Relaxed structures: Fe7CoNi6

A uniaxial stress strained Fe7CoNi6 along [001]. Positive strain is tensile. The atoms and the rest of the lattice relaxed, so that the only stress is the imposed one.

Fe7CoNi6 (P4/mmm), -2.4% uniaxial strain along [001], spin-polarized, relaxed in PBEsol (VASP):
{"group": "P4/mmm", "cell": {"a": 2.491, "c": 24.137}, "sites": [["Co", "1c", 0.5, 0.5, 0], ["Fe", "1b", 0, 0, 0.5], ["Fe", "2g", 0, 0, 0.0705], ["Fe", "2g", 0, 0, 0.2137], ["Fe", "2g", 0, 0, 0.3568], ["Ni", "2h", 0.5, 0.5, 0.142], ["Ni", "2h", 0.5, 0.5, 0.2851], ["Ni", "2h", 0.5, 0.5, 0.4284]]}

Fe7CoNi6 (P4/mmm), -1.2% uniaxial strain along [001], spin-polarized, relaxed in PBEsol (VASP):
{"group": "P4/mmm", "cell": {"a": 2.477, "c": 24.434}, "sites": [["Co", "1c", 0.5, 0.5, 0], ["Fe", "1b", 0, 0, 0.5], ["Fe", "2g", 0, 0, 0.0706], ["Fe", "2g", 0, 0, 0.2137], ["Fe", "2g", 0, 0, 0.3567], ["Ni", "2h", 0.5, 0.5, 0.1421], ["Ni", "2h", 0.5, 0.5, 0.285], ["Ni", "2h", 0.5, 0.5, 0.4283]]}

Fe7CoNi6 (P4/mmm), +1.2% uniaxial strain along [001], spin-polarized, relaxed in PBEsol (VASP):
{"group": "P4/mmm", "cell": {"a": 2.452, "c": 25.027}, "sites": [["Co", "1c", 0.5, 0.5, 0], ["Fe", "1b", 0, 0, 0.5], ["Fe", "2g", 0, 0, 0.0712], ["Fe", "2g", 0, 0, 0.2142], ["Fe", "2g", 0, 0, 0.3571], ["Ni", "2h", 0.5, 0.5, 0.1427], ["Ni", "2h", 0.5, 0.5, 0.2856], ["Ni", "2h", 0.5, 0.5, 0.4286]]}

Fe7CoNi6 (P4/mmm), +2.4% uniaxial strain along [001], spin-polarized, relaxed in PBEsol (VASP):
{"group": "P4/mmm", "cell": {"a": 2.442, "c": 25.324}, "sites": [["Co", "1c", 0.5, 0.5, 0], ["Fe", "1b", 0, 0, 0.5], ["Fe", "2g", 0, 0, 0.0714], ["Fe", "2g", 0, 0, 0.2143], ["Fe", "2g", 0, 0, 0.3571], ["Ni", "2h", 0.5, 0.5, 0.1429], ["Ni", "2h", 0.5, 0.5, 0.2857], ["Ni", "2h", 0.5, 0.5, 0.4286]]}

Fe7CoNi6 (P4/mmm), +2.4% uniaxial strain along [001], other dimensions held, spin-polarized, relaxed in PBEsol (VASP):
{"group": "P4/mmm", "cell": {"a": 2.464, "c": 25.324}, "sites": [["Co", "1c", 0.5, 0.5, 0], ["Fe", "1b", 0, 0, 0.5], ["Fe", "2g", 0, 0, 0.0714], ["Fe", "2g", 0, 0, 0.2144], ["Fe", "2g", 0, 0, 0.3572], ["Ni", "2h", 0.5, 0.5, 0.1429], ["Ni", "2h", 0.5, 0.5, 0.2857], ["Ni", "2h", 0.5, 0.5, 0.4286]]}
